TiSnS4 (I-4)

The starting structure is that of SnS2 (I-42d), with 1/2 of the Sn replaced by Ti in one ordered arrangement.

Method
Structure relaxed by LDA in our DFT code. Also run on that structure: G0W0@PBE (VASP). Relaxed separately: the machine-learned potential PET-OMAD-S and r2SCAN (our DFT code).

Computing times, on virtual CPUs of a shared Intel Xeon (Granite Rapids) server
Method | k-points | One run
LDA (our DFT code) | 7×7×7 | 66 s on 1 CPU
r2SCAN (our DFT code) | 7×7×7 | 68 s on 1 CPU
HSE03 (our DFT code) | 4×4×4 | 4.8 min on 1 CPU
G0W0@PBE (VASP) | 3×3×3 | not given
PET-OMAD-S | n/a | under 1 s on 1 CPU
One run is the wall time to compute the 6-atom cell from scratch, at fixed geometry with those k-points, plus any analysis of its bands, orbitals and charges, which differs between methods.

The G0W0@PBE k-mesh misses a band edge, which was reached by a step of 0.61 eV along the LDA bands. The formation energy's elemental references include the S8 molecule.

Structure
The crystal is tetragonal (I-4). Its primitive cell in POSCAR format:
TiSnS4
1.0
5.0925 2.6375 -2.6375
5.0925 -2.6375 2.6375
-5.0925 -2.6375 -2.6375
S Ti Sn
4 1 1
Direct
0.5975 0.6045 0.4653
0.8678 0.4025 0.007
0.1392 0.1322 0.5347
0.3955 0.8608 0.993
0.75 0.25 0.5
0 0 0

Ti has 4 S at 2.25 Å; Sn has 4 S at 2.40 Å.

Stability
At 0 K, LDA finds no imaginary vibration at the zone centre.

Properties
Property | Method and value
Band gap (eV) | LDA gives 0.77, G0W0@PBE gives 2.08, r2SCAN gives 1.28
Formation energy (eV/atom) | LDA gives −0.745, PET-OMAD-S gives −0.670, r2SCAN gives −0.851
Volume per atom (Å³) | LDA gives 23.62, PET-OMAD-S gives 25.69, r2SCAN gives 27.04
Bulk modulus (GPa) | LDA gives 22, PET-OMAD-S gives 13, r2SCAN gives 15
Harmonic-mean electron mass (m_e) | LDA gives 0.595, r2SCAN gives 0.678
Harmonic-mean hole mass (m_e) | LDA gives 0.71, r2SCAN gives 0.95

In LDA the gap is indirect; the valence edge is mainly S p.